Crystal record: EuY3Zn2 (P4mm)

This crystal was modelled from SrCa3Zn2 (P4mm) by replacing Sr by Eu, then replacing Ca by Y.

Method
The DFT code relaxed the cell in rVV10, with the DFT code's soft PAW datasets, plane waves to 420 eV, Gaussian smearing of 0.1 eV. A copy was also relaxed with the hybrid HSE06+D3(BJ).

Computing times, on virtual CPUs of a shared AMD EPYC server
Method | k-points | One run
rVV10 | 10×10×3 | 78 s on 1 CPU
r2SCAN+D3(BJ) | 10×10×3 | 2.2 min on 1 CPU
HSE06+D3(BJ) | 8×8×3 | 2 min on 8 CPUs
One run is the wall time to compute the 6-atom cell from scratch, at fixed geometry with those k-points, plus any analysis of its bands, orbitals and charges, which differs between methods.

rVV10: Without U the 4f levels lie too near the Fermi level. HSE06+D3(BJ): An open 4f shell can settle in one of several states, which need not be the lowest. HSE06+D3(BJ): In tests on layered crystals, this functional made a layer's own lattice about 1% too small, and put the layers about 3% too close. HSE06+D3(BJ) tends to make a metal's bands too wide and its moments too large, so a GGA is often nearer to measurement. Bulk EuY3Zn2 was computed with parallel spins. At its relaxed geometry under rVV10, the lower of two antiparallel starts ends within 15 meV per magnetic atom, so the true order is left open. The geometry comes from the rVV10 functional, which tends to make lattice constants too large, by up to about 3%.

Structure
The crystal is tetragonal (P4mm). Its primitive cell in fractional coordinates:
a, b, c = 3.611, 3.611, 12.48 Å; α, β, γ = 90°, 90°, 90°
Y 0 0 0.2843
Y 0.5 0.5 0.4922
Y 0.5 0.5 0.771
Zn 0 0 0.6329
Zn 0.5 0.5 0.1499
Eu 0 0 0.9934

Stability
At 0 K, rVV10 finds no imaginary vibration at the zone centre.

Properties
Method | Formation energy (eV/atom) | Spin moment per atom (μB) | Volume per atom (Å³) | Bulk modulus (GPa)
rVV10 | −0.233 | 1.25 | 27.12 | 44
HSE06+D3(BJ) | −0.211 | 1.25 | 26.54 | n/a

It has no band gap in rVV10. It has none in HSE06+D3(BJ) either.